Relaxed structures: Pb2CdS3

In Pb2CdS3, one S atom in 15 (4-fold site) was replaced by P or Se. All runs used one cell of 30 atoms, in which the atoms and the lattice relaxed.

P substituting for S (4-fold site) in Pb2CdS3 (Imm2), 1 in 15, relaxed in r2SCAN:
30
Lattice="8.3098 0 -4.2039 4.1471 0 8.3924 6.2285 -8.5927 2.0943" pbc="T T T"
Pb 10.371 -2.79 -2.091
S 6.312 0 -1.614
Cd 8.503 0 -0.095
Pb 12.474 -5.867 0.039
Pb 8.328 -5.827 0.005
Cd 4.171 0 -0.019
S 4.145 -2.74 0.133
S 8.315 -2.718 0.127
P 10.363 0 2.015
Pb 6.203 -2.793 2.132
Pb 10.384 -2.772 2.104
S 6.21 -6.001 2.207
S 10.373 -5.853 2.228
S 14.544 -5.875 2.221
S 2.136 0 2.155
S 6.012 0 2.334
Cd 8.304 0 3.736
Cd 3.963 0 4.122
Pb 8.29 -5.803 4.207
Pb 12.431 -5.8 4.226
S 4.146 -2.7 4.321
S 8.317 -2.567 4.306
S 12.438 -2.592 4.301
Pb 6.247 -2.766 6.303
Pb 10.392 -2.726 6.337
S 14.546 -6.026 6.4
S 10.374 -5.893 6.415
S 6.342 0 6.548
Cd 4.119 0 7.963
Pb 8.303 -5.821 8.402

P substituting for S (4-fold site) in Pb2CdS3 (Imm2), 1 in 15, relaxed in PBEsol:
30
Lattice="8.2107 0 -4.1425 4.0999 0 8.2743 6.1553 -8.4942 2.0659" pbc="T T T"
Pb 10.251 -2.788 -2.032
S 6.244 0 -1.545
Cd 8.42 0 -0.092
Pb 8.224 -5.737 0.029
Cd 4.119 0 0.018
Pb 12.325 -5.78 0.064
S 4.096 -2.754 0.11
S 8.221 -2.711 0.109
P 10.241 0 1.968
Pb 6.131 -2.786 2.122
Pb 10.261 -2.765 2.104
S 2.107 0 2.068
S 6.141 -5.917 2.153
S 14.376 -5.784 2.175
S 10.251 -5.741 2.176
S 5.897 0 2.315
Cd 8.179 0 3.679
Cd 3.887 0 4.064
Pb 8.196 -5.706 4.177
Pb 12.286 -5.708 4.188
S 4.092 -2.696 4.241
S 8.222 -2.556 4.224
S 12.296 -2.578 4.219
Pb 6.169 -2.757 6.237
S 14.377 -5.938 6.29
S 10.248 -5.798 6.307
Pb 10.27 -2.714 6.272
S 6.314 0 6.435
Cd 4.109 0 7.833
Pb 8.206 -5.729 8.313

Se substituting for S (4-fold site) in Pb2CdS3 (Imm2), 1 in 15, relaxed in r2SCAN:
30
Lattice="8.3684 0 -4.2321 4.1878 0 8.4712 6.2781 -8.6243 2.1196" pbc="T T T"
Pb 10.459 -2.77 -2.112
S 6.317 0 -1.876
Cd 4.206 0 -0.255
Cd 8.409 0 -0.213
Pb 8.359 -5.852 -0.01
Pb 12.565 -5.87 -0.005
S 4.186 -2.571 0.172
S 8.37 -2.606 0.169
Pb 10.459 -2.861 2.113
Pb 6.276 -2.76 2.118
Se 10.458 0 2.241
S 10.464 -6.053 2.292
S 6.287 -6.048 2.283
S 14.648 -6.018 2.289
S 2.074 0 2.286
S 6.228 0 2.341
Cd 4.13 0 4.013
Cd 8.283 0 4.032
Pb 8.369 -5.854 4.239
Pb 12.554 -5.864 4.238
S 4.185 -2.6 4.398
S 8.374 -2.58 4.406
S 12.565 -2.576 4.403
Pb 6.269 -2.773 6.342
Pb 10.474 -2.754 6.346
S 10.463 -6.024 6.518
S 14.652 -6.045 6.526
S 6.321 0 6.531
Cd 4.263 0 8.257
Pb 8.368 -5.763 8.464

Se substituting for S (4-fold site) in Pb2CdS3 (Imm2), 1 in 15, relaxed in PBEsol:
30
Lattice="8.2617 0 -4.1433 4.1346 0 8.294 6.1981 -8.519 2.0753" pbc="T T T"
Pb 10.326 -2.775 -2.017
S 6.256 0 -1.865
Cd 4.17 0 -0.225
Cd 8.318 0 -0.186
Pb 12.405 -5.764 0.046
Pb 8.254 -5.745 0.041
S 4.131 -2.578 0.126
S 8.263 -2.618 0.128
Pb 10.327 -2.857 2.125
Pb 6.195 -2.763 2.122
Se 10.322 0 2.14
S 6.205 -5.937 2.192
S 10.329 -5.941 2.201
S 14.461 -5.901 2.203
S 2.036 0 2.168
S 6.12 0 2.25
Cd 4.06 0 3.952
Cd 8.14 0 3.977
Pb 12.393 -5.756 4.197
Pb 8.262 -5.744 4.202
S 4.129 -2.606 4.265
S 8.268 -2.581 4.273
S 12.404 -2.582 4.267
S 10.327 -5.913 6.34
S 14.466 -5.938 6.348
Pb 6.191 -2.774 6.26
Pb 10.342 -2.755 6.265
S 6.261 0 6.348
Cd 4.237 0 8.129
Pb 8.263 -5.662 8.344
